Pt2Cu3Au3 (Pm)

Pt2Cu3Au3 was derived from PtAu3 (R-3m) by making a 1 + 1 superlattice of Au and Cu (11-20) planes ({110} on the underlying cubic axes), then rearranging the Cu and Au atoms into a pattern of space group Pm.

How was it computed?
Structure relaxed by r2SCAN in the program VASP. Relaxed separately: the machine-learned potential SevenNet-0 and optB88-vdW (VASP).

Computing times, on virtual CPUs of a shared Intel Xeon server
Method | k-points | One run
r2SCAN (VASP) | 14×8×4 | 2.9 min on 12 CPUs
optB88-vdW (VASP) | 14×8×4 | 2.6 min on 4 CPUs
TM (VASP) | 14×8×4 | 4.4 min on 8 CPUs
SevenNet-0 | n/a | under 1 s on 1 CPU
One run is the wall time to compute the 8-atom cell from scratch, at fixed geometry with those k-points, plus any analysis of its bands, orbitals and charges, which differs between methods.

Optical values are for the mean permittivity over polarisations, from direct transitions, broadened by 0.1 eV or more, and lack excitons, local fields and phonons. They have a k-mesh of their own (20×12×6), which can leave them a few per cent off. Free electrons have Gaussian fillings of 0.2 eV here, and an assumed damping of 0.1 eV. In tests on known metals, the reflectance of orange or red light was typically 5 points off, but up to 30 in coloured ones such as copper and gold. In tests on known crystals, the index and extinction at 193 nm were typically 0.1 off, and at times 0.6. The density of states is a broadened average over interpolated bands, and can be 20% or more from the value at the Fermi level itself.

Where are the atoms?
The crystal is monoclinic (Pm). Its primitive cell in POSCAR format:
Pt2Cu3Au3
1.0
0 0 -2.789
0.8448 -4.7258 0
-9.0429 0.0598 0
Pt Cu Au
2 3 3
Direct
0 0.0024 0.0093
0.5 0.5048 0.0109
0 0.5215 0.4966
0.5 0.9731 0.4881
0 0.7522 0.2548
0.5 0.2577 0.2719
0 0.242 0.7285
0.5 0.7462 0.7399

What is known of its stability?
At 0 K, SevenNet-0 finds no imaginary vibration in a supercell of 64 atoms. In r2SCAN another ordering, of space group P2/m, lies 64 meV/atom lower.

What does the calculation predict?
Property | Method and value
Formation energy (eV/atom) | r2SCAN gives −0.028, SevenNet-0 gives −0.010, optB88-vdW gives −0.023
Volume per atom (Å³) | r2SCAN gives 14.88, SevenNet-0 gives 15.48, optB88-vdW gives 15.31
Reflectance at 589 nm (%) | r2SCAN gives 67.8
Refractive index at 589 nm | r2SCAN gives 1.83
Extinction coefficient at 193 nm | r2SCAN gives 1.59
Bulk modulus (GPa) | SevenNet-0 gives 149
Density of states at E_F (states/eV per atom) | r2SCAN gives 0.38, optB88-vdW gives 0.42

It has no band gap in r2SCAN.